Computed properties of Cu4Ge2SeS5 (P1)

This crystal was modelled from Cu2GeSe3 (Cc) by replacing 83.3% of the Se by S in an ordered pattern.

Method
Structure relaxed by r2SCAN in our DFT code. Relaxed separately: the hybrid HSE06 (our DFT code) and PBEsol (our DFT code).

Computing times, on virtual CPUs of a shared AMD EPYC server
Method | k-points | One run
r2SCAN (our DFT code) | 5×5×4 | 3.3 min on 1 CPU
PBEsol (our DFT code) | 5×5×4 | 2.4 min on 1 CPU
r2SCAN+D3(BJ)-ATM (our DFT code) | 5×5×4 | 2.4 min on 1 CPU
TM (VASP) | 5×5×4 | not given
HSE12s (our DFT code) | 3×3×3 | 2.2 min on 2 CPUs
HSE06 (our DFT code) | 3×3×3 | 97 s on 2 CPUs
One run is the wall time to compute the 12-atom cell from scratch, at fixed geometry with those k-points, plus any analysis of its bands, orbitals and charges, which differs between methods. Semilocal runs correct the energies, forces and stresses of HSE12s (our DFT code) and HSE06 (our DFT code) for a coarse k-mesh, and a single run's time leaves them out.

The formation energy's elemental references include the S8 molecule. The HSE06 k-mesh is coarse, which can put its gap about 0.1 eV off.

Structure
data_Cu4Ge2SeS5
_symmetry_space_group_name_H-M 'P1'
_symmetry_Int_Tables_number 1
_cell_length_a 6.481
_cell_length_b 6.508
_cell_length_c 6.512
_cell_angle_alpha 80.68
_cell_angle_beta 60.39
_cell_angle_gamma 70.72
loop_
_atom_site_label
_atom_site_fract_x
_atom_site_fract_y
_atom_site_fract_z
Cu1 0.9098 0.9972 0.153
Cu2 0.0758 0.5016 0.8315
Cu3 0.7287 0.5254 0.5065
Cu4 0.2603 0.9946 0.4957
Ge1 0.5537 0.0214 0.8335
Ge2 0.3846 0.5211 0.1765
S1 0.5298 0.1354 0.1669
S2 0.6912 0.6378 0.8414
S3 0.3609 0.6268 0.4972
Se1 0.8641 0.1335 0.5001
S4 0.193 0.1277 0.8311
S5 0.0261 0.6262 0.1666

Stability
At 0 K, the machine-learned potential SevenNet-0+D3(BJ) finds no imaginary vibration at the zone centre. Its r2SCAN energy of mixing from Cu2GeSe3 and Cu2GeS3 in the Cc structure is +8 meV/atom.

Properties
Method | Band gap (eV) | Formation energy (eV/atom) | Volume per atom (Å³) | Harmonic-mean electron mass (m_e)
r2SCAN | 0.33 | −0.399 | 18.78 | 0.102
HSE06 | 1.20 | −0.416 | 19.13 | 0.182
PBEsol | 0.08 | −0.341 | 18.43 | n/a

In r2SCAN the gap is nearly direct; the valence edge is mainly Cu d and S p. The hybrid HSE12s in our DFT code disagrees on the band gap, giving 1.51 eV.